Relaxed structures: IrCoSi

In IrCoSi, one Ir atom in 8 was replaced by Fe, Ru or Ag. All runs used one cell of 24 atoms, in which the atoms and the lattice relaxed.

Fe substituting for Ir in IrCoSi (P4/nmm), 1 in 8, spin-polarized, relaxed in r2SCAN (doubtful: the cells may be in different spin or electronic states, so their differences needn't come from the stated change):
{"group": "I4mm", "cell": {"a": 7.108, "c": 11.694}, "sites": [["Co", "8d", 0, 0.2494, 0.4992], ["Co", "8d", 0, 0.251, 0.0011], ["Fe", "2a", 0, 0, 0.1702], ["Ir", "2a", 0, 0, 0.6748], ["Ir", "4b", 0, 0.5, 0.1743], ["Ir", "8c", 0.2487, 0.2487, 0.3264], ["Si", "2a", 0, 0, 0.3691], ["Si", "2a", 0, 0, 0.8758], ["Si", "4b", 0, 0.5, 0.3737], ["Si", "8c", 0.2485, 0.2485, 0.6267]]}

Fe substituting for Ir in IrCoSi (P4/nmm), 1 in 8, spin-polarized, relaxed in PBEsol:
{"group": "I4mm", "cell": {"a": 7.053, "c": 11.605}, "sites": [["Co", "8d", 0, 0.2484, 0.4991], ["Co", "8d", 0, 0.2497, 0.0022], ["Fe", "2a", 0, 0, 0.1706], ["Ir", "2a", 0, 0, 0.6751], ["Ir", "4b", 0, 0.5, 0.1749], ["Ir", "8c", 0.2499, 0.2499, 0.3253], ["Si", "2a", 0, 0, 0.3699], ["Si", "2a", 0, 0, 0.8774], ["Si", "4b", 0, 0.5, 0.376], ["Si", "8c", 0.2489, 0.2489, 0.6246]]}

Ru substituting for Ir in IrCoSi (P4/nmm), 1 in 8, relaxed in r2SCAN:
{"group": "I4mm", "cell": {"a": 7.069, "c": 11.664}, "sites": [["Co", "8d", 0, 0.2492, 0.0007], ["Co", "8d", 0, 0.25, 0.4998], ["Ir", "2a", 0, 0, 0.675], ["Ir", "4b", 0, 0.5, 0.1745], ["Ir", "8c", 0.2499, 0.2499, 0.8258], ["Ru", "2a", 0, 0, 0.1716], ["Si", "2a", 0, 0, 0.3733], ["Si", "2a", 0, 0, 0.8758], ["Si", "4b", 0, 0.5, 0.3749], ["Si", "8c", 0.2498, 0.2498, 0.6251]]}

Ru substituting for Ir in IrCoSi (P4/nmm), 1 in 8, relaxed in PBEsol:
{"group": "I4mm", "cell": {"a": 7.055, "c": 11.64}, "sites": [["Co", "8d", 0, 0.2493, 0.0006], ["Co", "8d", 0, 0.25, 0.4998], ["Ir", "2a", 0, 0, 0.6744], ["Ir", "4b", 0, 0.5, 0.1741], ["Ir", "8c", 0.2499, 0.2499, 0.8263], ["Ru", "2a", 0, 0, 0.1715], ["Si", "2a", 0, 0, 0.3731], ["Si", "2a", 0, 0, 0.8756], ["Si", "4b", 0, 0.5, 0.3748], ["Si", "8c", 0.2499, 0.2499, 0.6252]]}

Ag substituting for Ir in IrCoSi (P4/nmm), 1 in 8, relaxed in r2SCAN:
{"group": "I4mm", "cell": {"a": 7.105, "c": 11.689}, "sites": [["Ag", "2a", 0, 0, 0.1785], ["Co", "8d", 0, 0.2506, 0.4983], ["Co", "8d", 0, 0.2539, 0.0011], ["Ir", "2a", 0, 0, 0.6767], ["Ir", "4b", 0, 0.5, 0.1739], ["Ir", "8c", 0.2472, 0.2472, 0.8243], ["Si", "2a", 0, 0, 0.3818], ["Si", "2a", 0, 0, 0.8797], ["Si", "4b", 0, 0.5, 0.3746], ["Si", "8c", 0.2439, 0.2439, 0.6229]]}

Ag substituting for Ir in IrCoSi (P4/nmm), 1 in 8, relaxed in PBEsol:
{"group": "I4mm", "cell": {"a": 7.085, "c": 11.671}, "sites": [["Ag", "2a", 0, 0, 0.1781], ["Co", "8d", 0, 0.2504, 0.4985], ["Co", "8d", 0, 0.2537, 0.001], ["Ir", "2a", 0, 0, 0.6764], ["Ir", "4b", 0, 0.5, 0.1737], ["Ir", "8c", 0.2475, 0.2475, 0.8246], ["Si", "2a", 0, 0, 0.381], ["Si", "2a", 0, 0, 0.8792], ["Si", "4b", 0, 0.5, 0.3747], ["Si", "8c", 0.2444, 0.2444, 0.6231]]}
